Relaxed structures: Sn3Si5Ge8

In Sn3Si5Ge8, one Sn atom in 6 (site 1 of 3) was replaced by Ga, Sb or Bi. All runs used one cell of 32 atoms, in which the atoms and the lattice relaxed.

Sn3Si5Ge8 (Pm), relaxed in r2SCAN:
{"group": "Pm", "cell": {"a": 7.057, "b": 4.068, "c": 13.544, "beta": 99.95}, "sites": [["Ge", "1a", 0.1845, 0, 0.5529], ["Ge", "1a", 0.4202, 0, 0.3126], ["Ge", "1a", 0.6847, 0, 0.0544], ["Ge", "1a", 0.9436, 0, 0.8261], ["Ge", "1b", 0.1879, 0.5, 0.0666], ["Ge", "1b", 0.4404, 0.5, 0.8248], ["Ge", "1b", 0.683, 0.5, 0.5487], ["Ge", "1b", 0.9577, 0.5, 0.317], ["Si", "1a", 0.0033, 0, 0.0055], ["Si", "1a", 0.4943, 0, 0.4934], ["Si", "1b", 0.0023, 0.5, 0.4958], ["Si", "1b", 0.2497, 0.5, 0.2503], ["Si", "1b", 0.4985, 0.5, 0.0031], ["Sn", "1a", 0.2498, 0, 0.7496], ["Sn", "1a", 0.7499, 0, 0.25], ["Sn", "1b", 0.75, 0.5, 0.7493]]}

Sn3Si5Ge8 (Pm), relaxed in PBEsol:
{"group": "Pm", "cell": {"a": 7.048, "b": 4.062, "c": 13.523, "beta": 99.96}, "sites": [["Ge", "1a", 0.1879, 0, 0.0667], ["Ge", "1a", 0.4407, 0, 0.8251], ["Ge", "1a", 0.6828, 0, 0.5482], ["Ge", "1a", 0.958, 0, 0.317], ["Ge", "1b", 0.1843, 0.5, 0.5525], ["Ge", "1b", 0.4198, 0.5, 0.3127], ["Ge", "1b", 0.6847, 0.5, 0.0543], ["Ge", "1b", 0.9438, 0.5, 0.8264], ["Si", "1a", 0.0023, 0, 0.496], ["Si", "1a", 0.25, 0, 0.2502], ["Si", "1a", 0.4985, 0, 0.0036], ["Si", "1b", 0.0036, 0.5, 0.006], ["Si", "1b", 0.4943, 0.5, 0.4935], ["Sn", "1a", 0.7499, 0, 0.7487], ["Sn", "1b", 0.2497, 0.5, 0.749], ["Sn", "1b", 0.7496, 0.5, 0.25]]}

Sn3Si5Ge8 (Pm), relaxed in HSE06:
{"group": "Pm", "cell": {"a": 7.059, "b": 4.071, "c": 13.548, "beta": 99.95}, "sites": [["Ge", "1a", 0.1845, 0, 0.5532], ["Ge", "1a", 0.4206, 0, 0.3126], ["Ge", "1a", 0.6848, 0, 0.0545], ["Ge", "1a", 0.9433, 0, 0.8256], ["Ge", "1b", 0.1879, 0.5, 0.0664], ["Ge", "1b", 0.44, 0.5, 0.8243], ["Ge", "1b", 0.6832, 0.5, 0.5492], ["Ge", "1b", 0.9571, 0.5, 0.3168], ["Si", "1a", 0.0034, 0, 0.0053], ["Si", "1a", 0.4946, 0, 0.4935], ["Si", "1b", 0.0023, 0.5, 0.496], ["Si", "1b", 0.2498, 0.5, 0.2502], ["Si", "1b", 0.4985, 0.5, 0.003], ["Sn", "1a", 0.2499, 0, 0.7497], ["Sn", "1a", 0.75, 0, 0.25], ["Sn", "1b", 0.75, 0.5, 0.7496]]}

Ga substituting for Sn (site 1 of 3) in Sn3Si5Ge8 (Pm), 1 in 6, relaxed in r2SCAN:
32
Lattice="0 -8.0678 0 7.0125 -4.0339 0.0047 -2.3288 4.0339 13.3193" pbc="T T T"
Ge 0.059 -4.158 2.349
Ge 3.516 -2.017 2.342
Ge 0.059 0.124 2.349
Ge 3.374 -6.051 2.369
Sn 4.698 -8.034 3.336
Sn 4.698 -4.068 3.336
Sn 1.133 -2.017 3.339
Ga 1.172 -6.051 3.394
Ge 1.173 -6.051 5.89
Ge 4.673 -8.073 5.953
Ge 4.673 -4.029 5.953
Ge 1.178 -2.017 6.006
Si 2.354 -8.048 6.727
Si 5.824 -6.051 6.71
Si 2.354 -4.054 6.727
Si -1.165 2.017 6.69
Ge 2.466 -4.034 9.139
Ge -1.297 -2.017 9.088
Ge 2.466 0 9.139
Ge -1.298 2.017 9.076
Si 3.512 -6.051 9.989
Sn 0.014 -4.037 9.995
Si 3.515 -2.017 9.998
Sn 0.014 0.003 9.995
Ge 3.525 -6.051 12.434
Ge 3.52 -2.017 12.461
Ge 0.005 -4.031 12.597
Ge 0.005 -0.003 12.597
Si 4.673 -8.061 13.283
Si 1.198 -6.051 13.286
Si 4.673 -4.04 13.283
Si 1.19 -2.017 13.312

Ga substituting for Sn (site 1 of 3) in Sn3Si5Ge8 (Pm), 1 in 6, relaxed in PBEsol:
32
Lattice="0 -8.0519 0 7.0003 -4.0259 0.0046 -2.3249 4.0259 13.3043" pbc="T T T"
Ge 0.063 -4.156 2.343
Ge 3.514 -2.013 2.344
Ge 0.063 0.13 2.343
Ge 3.354 -6.039 2.364
Sn 4.694 -8.009 3.331
Sn 4.694 -4.069 3.331
Sn 1.128 -2.013 3.334
Ga 1.165 -6.039 3.406
Ge 4.666 -8.056 5.944
Ge 1.171 -6.039 5.891
Ge 4.666 -4.022 5.944
Ge 1.175 -2.013 5.998
Si 2.35 -8.033 6.718
Si 5.815 -6.039 6.701
Si 2.35 -4.045 6.718
Si -1.163 2.013 6.68
Ge 2.464 -4.026 9.127
Ge -1.296 -2.013 9.076
Ge 2.464 0 9.127
Ge -1.301 2.013 9.063
Si 3.504 -6.039 9.979
Sn 0.015 -4.03 9.984
Si 3.505 -2.013 9.992
Sn 0.015 0.005 9.984
Ge 3.518 -6.039 12.419
Ge 3.513 -2.013 12.449
Ge 0.004 -4.024 12.584
Ge 0.004 -0.002 12.584
Si 4.664 -8.045 13.265
Si 1.198 -6.039 13.272
Si 4.664 -4.033 13.265
Si 1.189 -2.013 13.294

Ga substituting for Sn (site 1 of 3) in Sn3Si5Ge8 (Pm), 1 in 6, relaxed in HSE06:
32
Lattice="0 -8.0731 0 7.0044 -4.0365 0.0028 -2.3298 4.0365 13.3592" pbc="T T T"
Ge 0.057 -4.155 2.344
Ge 3.517 -2.018 2.343
Ge 0.057 0.118 2.344
Ge 3.373 -6.055 2.363
Sn 4.691 -8.037 3.355
Ga 1.165 -6.055 3.42
Sn 4.691 -4.073 3.355
Sn 1.133 -2.018 3.358
Ge 1.169 -6.055 5.92
Ge 4.667 -8.078 5.972
Ge 4.667 -4.032 5.972
Ge 1.174 -2.018 6.025
Si 5.815 -6.055 6.735
Si -1.168 2.018 6.718
Si 2.349 -8.054 6.753
Si 2.349 -4.056 6.753
Ge -1.292 -2.018 9.118
Ge -1.295 2.018 9.107
Ge 2.459 -4.036 9.167
Ge 2.459 0 9.167
Si 3.505 -6.055 10.016
Sn 0.008 -4.04 10.022
Si 3.507 -2.018 10.026
Sn 0.008 0.004 10.022
Ge 3.517 -6.055 12.464
Ge 3.513 -2.018 12.49
Ge 0.002 -4.034 12.624
Ge 0.002 -0.002 12.624
Si 4.664 -8.067 13.313
Si 1.193 -6.055 13.321
Si 4.664 -4.042 13.313
Si 1.185 -2.018 13.344

Sb substituting for Sn (site 1 of 3) in Sn3Si5Ge8 (Pm), 1 in 6, relaxed in r2SCAN:
32
Lattice="0 -8.1439 0 7.0621 -4.0719 0.003 -2.3485 4.0719 13.3748" pbc="T T T"
Ge 3.587 -6.108 2.318
Ge -0.032 -4.031 2.295
Ge 3.54 -2.036 2.314
Ge -0.032 -0.041 2.295
Sb 1.176 -6.108 3.339
Sn 4.697 -8.169 3.383
Sn 4.697 -4.047 3.383
Sn 1.205 -2.036 3.386
Ge 4.709 -8.142 6.009
Ge 4.709 -4.074 6.009
Ge 1.181 -6.108 6.108
Ge 1.179 -2.036 6.065
Si 5.862 -6.108 6.753
Si 2.39 -4.062 6.789
Si 5.849 -2.036 6.756
Si 2.39 -0.01 6.789
Ge -1.306 -2.036 9.137
Ge -1.307 2.036 9.14
Ge 2.483 -4.074 9.198
Ge 2.483 0.002 9.198
Si 3.537 -6.108 10.02
Sn 0.006 -4.072 10.027
Si 3.535 -2.036 10.026
Sn 0.006 0 10.027
Ge 3.54 -6.108 12.474
Ge 3.542 -2.036 12.487
Ge 0.004 -4.074 12.642
Ge 0.004 0.002 12.642
Si 4.704 -8.139 13.274
Si 1.199 -6.108 13.309
Si 4.704 -4.077 13.274
Si 1.193 -2.036 13.306

Sb substituting for Sn (site 1 of 3) in Sn3Si5Ge8 (Pm), 1 in 6, relaxed in PBEsol:
32
Lattice="0 -8.1315 0 7.05 -4.0658 0.0026 -2.3451 4.0658 13.3452" pbc="T T T"
Ge 3.586 -6.099 2.313
Ge -0.035 -4.02 2.292
Ge 3.534 -2.033 2.303
Ge -0.035 -0.046 2.292
Sb 1.173 -6.099 3.333
Sn 4.686 -8.16 3.382
Sn 4.686 -4.037 3.382
Sn 1.208 -2.033 3.387
Ge 4.702 -8.13 6.001
Ge 4.702 -4.068 6.001
Ge 1.179 -6.099 6.087
Ge 1.178 -2.033 6.057
Si 5.852 -6.099 6.735
Si 5.84 -2.033 6.736
Si 2.385 -4.056 6.77
Si 2.385 -0.009 6.77
Ge -1.306 -2.033 9.116
Ge -1.305 2.033 9.119
Ge 2.48 -4.069 9.177
Ge 2.48 0.003 9.177
Si 3.528 -6.099 9.999
Sn 0.007 -4.065 10.005
Si 3.526 -2.033 10.003
Sn 0.007 -0.001 10.005
Ge 3.534 -6.099 12.446
Ge 3.535 -2.033 12.461
Ge 0.003 -4.067 12.617
Ge 0.003 0.001 12.617
Si 4.694 -8.126 13.241
Si 4.694 -4.071 13.241
Si 1.198 -6.099 13.271
Si 1.191 -2.033 13.273

Sb substituting for Sn (site 1 of 3) in Sn3Si5Ge8 (Pm), 1 in 6, relaxed in HSE06:
32
Lattice="0 -8.1579 0 7.069 -4.079 0.0047 -2.3474 4.079 13.3704" pbc="T T T"
Ge 3.591 -6.118 2.324
Ge -0.029 -4.04 2.305
Ge 3.542 -2.039 2.322
Ge -0.029 -0.039 2.305
Sb 1.18 -6.118 3.344
Sn 4.701 -8.184 3.384
Sn 4.701 -4.053 3.384
Sn 1.205 -2.039 3.391
Ge 4.716 -8.154 6.009
Ge 4.716 -4.083 6.009
Ge 1.187 -6.118 6.106
Ge 1.181 -2.039 6.068
Si 5.857 -2.039 6.745
Si 5.866 -6.118 6.75
Si 2.395 -4.068 6.781
Si 2.395 -0.01 6.781
Ge -1.304 -2.039 9.135
Ge -1.299 2.039 9.133
Ge 2.487 -4.081 9.193
Ge 2.487 0.002 9.193
Si 3.54 -6.118 10.016
Sn 0.009 -4.078 10.017
Si 3.544 -2.039 10.015
Sn 0.009 -0.001 10.017
Ge 3.545 -6.118 12.475
Ge 3.55 -2.039 12.485
Ge 0.006 -4.082 12.632
Ge 0.006 0.003 12.632
Si 4.712 -8.152 13.277
Si 1.199 -6.118 13.31
Si 4.712 -4.084 13.277
Si 1.194 -2.039 13.302

Bi substituting for Sn (site 1 of 3) in Sn3Si5Ge8 (Pm), 1 in 6, relaxed in r2SCAN:
32
Lattice="0 -8.1562 0 7.0727 -4.0781 0.004 -2.35 4.0781 13.4282" pbc="T T T"
Ge 3.637 -6.117 2.297
Ge -0.054 -4.001 2.273
Ge 3.545 -2.039 2.328
Ge -0.054 -0.077 2.273
Sn 4.707 -8.177 3.389
Bi 1.179 -6.117 3.379
Sn 4.707 -4.058 3.389
Sn 1.199 -2.039 3.388
Ge 4.719 -8.152 6.029
Ge 4.719 -4.082 6.029
Ge 1.18 -2.039 6.083
Ge 1.184 -6.117 6.222
Si 5.872 -6.117 6.786
Si 2.395 -4.067 6.833
Si 5.858 -2.039 6.802
Si 2.395 -0.012 6.833
Ge 2.49 -4.075 9.241
Ge -1.305 -2.039 9.175
Ge 2.49 -0.004 9.241
Ge -1.313 2.039 9.184
Si 3.543 -6.117 10.061
Sn 0.008 -4.08 10.069
Si 3.542 -2.039 10.07
Sn 0.008 0.002 10.069
Ge 3.546 -6.117 12.522
Ge 3.549 -2.039 12.511
Ge 0.007 -4.08 12.69
Ge 0.007 0.002 12.69
Si 4.707 -8.162 13.316
Si 4.707 -4.073 13.316
Si 1.208 -2.039 13.348
Si 1.203 -6.117 13.368

Bi substituting for Sn (site 1 of 3) in Sn3Si5Ge8 (Pm), 1 in 6, relaxed in PBEsol:
32
Lattice="0 -8.1443 0 7.0612 -4.0721 0.0035 -2.3472 4.0721 13.3934" pbc="T T T"
Ge 3.64 -6.108 2.293
Ge -0.058 -3.989 2.27
Ge 3.538 -2.036 2.315
Ge -0.058 -0.083 2.27
Sn 4.696 -8.17 3.39
Bi 1.178 -6.108 3.368
Sn 4.696 -4.046 3.39
Sn 1.202 -2.036 3.39
Ge 4.711 -8.14 6.02
Ge 4.711 -4.076 6.02
Ge 1.178 -2.036 6.073
Ge 1.182 -6.108 6.192
Si 5.863 -6.108 6.766
Si 2.391 -4.059 6.81
Si 5.847 -2.036 6.777
Si 2.391 -0.013 6.81
Ge 2.487 -4.071 9.216
Ge -1.306 -2.036 9.152
Ge 2.487 -0.001 9.216
Ge -1.311 2.036 9.158
Si 3.534 -6.108 10.036
Sn 0.009 -4.073 10.042
Si 3.533 -2.036 10.041
Sn 0.009 0.001 10.042
Ge 3.54 -6.108 12.489
Ge 3.542 -2.036 12.482
Ge 0.005 -4.074 12.661
Ge 0.005 0.002 12.661
Si 4.698 -8.148 13.277
Si 1.202 -6.108 13.324
Si 4.698 -4.068 13.277
Si 1.206 -2.036 13.309

Bi substituting for Sn (site 1 of 3) in Sn3Si5Ge8 (Pm), 1 in 6, relaxed in HSE06:
32
Lattice="0 -8.1672 0 7.0835 -4.0836 0.0045 -2.3527 4.0836 13.4157" pbc="T T T"
Ge 3.643 -6.125 2.305
Ge -0.051 -4.011 2.287
Ge 3.548 -2.042 2.331
Ge -0.051 -0.073 2.287
Sn 4.713 -8.19 3.388
Bi 1.186 -6.125 3.383
Sn 4.713 -4.061 3.388
Sn 1.202 -2.042 3.391
Ge 4.725 -8.161 6.023
Ge 4.725 -4.09 6.023
Ge 1.18 -2.042 6.08
Ge 1.188 -6.125 6.214
Si 5.878 -6.125 6.777
Si 2.402 -4.069 6.818
Si 5.864 -2.042 6.779
Si 2.402 -0.015 6.818
Ge 2.493 -4.08 9.229
Ge -1.306 -2.042 9.168
Ge 2.493 -0.004 9.229
Ge -1.308 2.042 9.167
Si 3.547 -6.125 10.05
Sn 0.009 -4.085 10.052
Si 3.552 -2.042 10.05
Sn 0.009 0.001 10.052
Ge 3.551 -6.125 12.515
Ge 3.557 -2.042 12.508
Ge 0.005 -4.088 12.673
Ge 0.005 0.004 12.673
Si 4.717 -8.171 13.313
Si 4.717 -4.08 13.313
Si 1.207 -2.042 13.336
Si 1.202 -6.125 13.358
